Relaxed structures: Mn3Co2IrSi6

In Mn3Co2IrSi6, every Co atom was replaced by Fe, Ni or Cu. Each began in the structure of Mn3Co2IrSi6, and the atoms and the lattice relaxed within its symmetry.

Mn3Co2IrSi6 (C2/m), relaxed in r2SCAN-L (VASP):
{"group": "C2/m", "cell": {"a": 8.017, "b": 5.571, "c": 6.221, "beta": 107.31}, "sites": [["Co", "4i", 0.1722, 0.5, 0.1748], ["Ir", "2c", 0, 0, 0.5], ["Mn", "2d", 0, 0.5, 0.5], ["Mn", "4i", 0.1678, 0, 0.1621], ["Si", "4f", 0.25, 0.25, 0.5], ["Si", "8j", 0.0829, 0.2622, 0.8443]]}

Mn3Co2IrSi6 (C2/m), relaxed in r2SCAN+rVV10 (our DFT code):
{"group": "C2/m", "cell": {"a": 7.956, "b": 5.536, "c": 6.181, "beta": 107.43}, "sites": [["Co", "4i", 0.1712, 0.5, 0.1736], ["Ir", "2c", 0, 0, 0.5], ["Mn", "2d", 0, 0.5, 0.5], ["Mn", "4i", 0.1676, 0, 0.1626], ["Si", "4f", 0.25, 0.25, 0.5], ["Si", "8j", 0.0834, 0.261, 0.8436]]}

Mn3Co2IrSi6 (C2/m), relaxed in HSE12s (our DFT code):
{"group": "C2/m", "cell": {"a": 8.02, "b": 5.516, "c": 6.08, "beta": 108.42}, "sites": [["Co", "4i", 0.1674, 0.5, 0.1699], ["Ir", "2c", 0, 0, 0.5], ["Mn", "2d", 0, 0.5, 0.5], ["Mn", "4i", 0.1679, 0, 0.1628], ["Si", "4f", 0.25, 0.25, 0.5], ["Si", "8j", 0.0847, 0.2604, 0.8428]]}

Mn3Fe2IrSi6 (C2/m), relaxed in PBEsol (our DFT code):
{"group": "C2/m", "cell": {"a": 7.926, "b": 5.589, "c": 6.226, "beta": 108.75}, "sites": [["Fe", "4i", 0.1682, 0.5, 0.1716], ["Ir", "2c", 0, 0, 0.5], ["Mn", "2d", 0, 0.5, 0.5], ["Mn", "4i", 0.1658, 0, 0.1654], ["Si", "4f", 0.25, 0.25, 0.5], ["Si", "8j", 0.0861, 0.2606, 0.8454]]}

Mn3Fe2IrSi6 (C2/m), relaxed in r2SCAN-L (VASP):
{"group": "C2/m", "cell": {"a": 7.961, "b": 5.614, "c": 6.248, "beta": 108.74}, "sites": [["Fe", "4i", 0.168, 0.5, 0.172], ["Ir", "2c", 0, 0, 0.5], ["Mn", "2d", 0, 0.5, 0.5], ["Mn", "4i", 0.1659, 0, 0.1647], ["Si", "4f", 0.25, 0.25, 0.5], ["Si", "8j", 0.0864, 0.2616, 0.8461]]}

Mn3Fe2IrSi6 (C2/m), relaxed in r2SCAN+rVV10 (our DFT code):
{"group": "C2/m", "cell": {"a": 7.895, "b": 5.571, "c": 6.21, "beta": 108.69}, "sites": [["Fe", "4i", 0.1681, 0.5, 0.1712], ["Ir", "2c", 0, 0, 0.5], ["Mn", "2d", 0, 0.5, 0.5], ["Mn", "4i", 0.1658, 0, 0.1653], ["Si", "4f", 0.25, 0.25, 0.5], ["Si", "8j", 0.0863, 0.2609, 0.8456]]}

Mn3Fe2IrSi6 (C2/m), relaxed in HSE12s (our DFT code):
{"group": "C2/m", "cell": {"a": 7.85, "b": 5.526, "c": 6.157, "beta": 108.5}, "sites": [["Fe", "4i", 0.1666, 0.5, 0.1689], ["Ir", "2c", 0, 0, 0.5], ["Mn", "2d", 0, 0.5, 0.5], ["Mn", "4i", 0.1667, 0, 0.1646], ["Si", "4f", 0.25, 0.25, 0.5], ["Si", "8j", 0.0866, 0.261, 0.8466]]}

Mn3Ni2IrSi6 (C2/m), relaxed in PBEsol (our DFT code):
{"group": "C2/m", "cell": {"a": 8.013, "b": 5.559, "c": 6.234, "beta": 106.28}, "sites": [["Ir", "2c", 0, 0, 0.5], ["Mn", "2d", 0, 0.5, 0.5], ["Mn", "4i", 0.1678, 0, 0.1606], ["Ni", "4i", 0.1817, 0.5, 0.1805], ["Si", "4f", 0.25, 0.25, 0.5], ["Si", "8j", 0.0792, 0.2624, 0.8421]]}

Mn3Ni2IrSi6 (C2/m), relaxed in r2SCAN-L (VASP):
{"group": "C2/m", "cell": {"a": 8.061, "b": 5.572, "c": 6.254, "beta": 106.05}, "sites": [["Ir", "2c", 0, 0, 0.5], ["Mn", "2d", 0, 0.5, 0.5], ["Mn", "4i", 0.1684, 0, 0.1597], ["Ni", "4i", 0.1824, 0.5, 0.1814], ["Si", "4f", 0.25, 0.25, 0.5], ["Si", "8j", 0.0779, 0.264, 0.8426]]}

Mn3Ni2IrSi6 (C2/m), relaxed in r2SCAN+rVV10 (our DFT code):
{"group": "C2/m", "cell": {"a": 8.02, "b": 5.525, "c": 6.207, "beta": 105.88}, "sites": [["Ir", "2c", 0, 0, 0.5], ["Mn", "2d", 0, 0.5, 0.5], ["Mn", "4i", 0.1685, 0, 0.1592], ["Ni", "4i", 0.1824, 0.5, 0.1813], ["Si", "4f", 0.25, 0.25, 0.5], ["Si", "8j", 0.0776, 0.2632, 0.8416]]}

Mn3Ni2IrSi6 (C2/m), relaxed in HSE12s (our DFT code):
{"group": "C2/m", "cell": {"a": 8.01, "b": 5.465, "c": 6.17, "beta": 104.85}, "sites": [["Ir", "2c", 0, 0, 0.5], ["Mn", "2d", 0, 0.5, 0.5], ["Mn", "4i", 0.1697, 0, 0.1567], ["Ni", "4i", 0.1812, 0.5, 0.1819], ["Si", "4f", 0.25, 0.25, 0.5], ["Si", "8j", 0.0774, 0.2618, 0.8399]]}

Mn3Cu2IrSi6 (C2/m), relaxed in PBEsol (our DFT code):
{"group": "C2/m", "cell": {"a": 8.067, "b": 5.658, "c": 6.292, "beta": 106.46}, "sites": [["Cu", "4i", 0.1744, 0.5, 0.1745], ["Ir", "2c", 0, 0, 0.5], ["Mn", "2d", 0, 0.5, 0.5], ["Mn", "4i", 0.1678, 0, 0.1629], ["Si", "4f", 0.25, 0.25, 0.5], ["Si", "8j", 0.0828, 0.2567, 0.8386]]}

Mn3Cu2IrSi6 (C2/m), relaxed in r2SCAN-L (VASP):
{"group": "C2/m", "cell": {"a": 8.109, "b": 5.7, "c": 6.311, "beta": 106.27}, "sites": [["Cu", "4i", 0.1746, 0.5, 0.1755], ["Ir", "2c", 0, 0, 0.5], ["Mn", "2d", 0, 0.5, 0.5], ["Mn", "4i", 0.1686, 0, 0.1623], ["Si", "4f", 0.25, 0.25, 0.5], ["Si", "8j", 0.0826, 0.2575, 0.839]]}

Mn3Cu2IrSi6 (C2/m), relaxed in r2SCAN+rVV10 (our DFT code):
{"group": "C2/m", "cell": {"a": 8.048, "b": 5.646, "c": 6.271, "beta": 106.48}, "sites": [["Cu", "4i", 0.1746, 0.5, 0.1748], ["Ir", "2c", 0, 0, 0.5], ["Mn", "2d", 0, 0.5, 0.5], ["Mn", "4i", 0.168, 0, 0.1629], ["Si", "4f", 0.25, 0.25, 0.5], ["Si", "8j", 0.0828, 0.2572, 0.8388]]}

Mn3Cu2IrSi6 (C2/m), relaxed in HSE06 (our DFT code):
{"group": "C2/m", "cell": {"a": 8.062, "b": 5.654, "c": 6.259, "beta": 106.69}, "sites": [["Cu", "4i", 0.1747, 0.5, 0.1751], ["Ir", "2c", 0, 0, 0.5], ["Mn", "2d", 0, 0.5, 0.5], ["Mn", "4i", 0.1678, 0, 0.1635], ["Si", "4f", 0.25, 0.25, 0.5], ["Si", "8j", 0.0835, 0.2554, 0.8374]]}
